Relaxed structures: SiGe

Biaxial strain was applied to SiGe in the (110) plane. Positive strain is tensile. The atoms and the rest of the lattice relaxed, so that the only stress is the imposed one.

SiGe (F-43m), +1.2% biaxial strain in the (110) plane, relaxed in PBEsol (Quantum ESPRESSO):
{"group": "Imm2", "cell": {"a": 3.895, "b": 3.963, "c": 5.604}, "sites": [["Ge", "2b", 0, 0.5, 0.2511], ["Si", "2a", 0, 0, 0.4989]]}

SiGe (F-43m), +2.4% biaxial strain in the (110) plane, relaxed in PBEsol (Quantum ESPRESSO):
{"group": "Imm2", "cell": {"a": 3.877, "b": 4.01, "c": 5.671}, "sites": [["Ge", "2b", 0, 0.5, 0.2519], ["Si", "2a", 0, 0, 0.4981]]}

SiGe (F-43m), +3.6% biaxial strain in the (110) plane, relaxed in PBEsol (Quantum ESPRESSO):
{"group": "Imm2", "cell": {"a": 3.862, "b": 4.057, "c": 5.737}, "sites": [["Ge", "2b", 0, 0.5, 0.2526], ["Si", "2a", 0, 0, 0.4974]]}

SiGe (F-43m), +3.6% biaxial strain in the (110) plane, other dimensions held, relaxed in PBEsol (Quantum ESPRESSO):
{"group": "Imm2", "cell": {"a": 3.916, "b": 4.057, "c": 5.737}, "sites": [["Ge", "2b", 0, 0.5, 0.2518], ["Si", "2a", 0, 0, 0.4982]]}
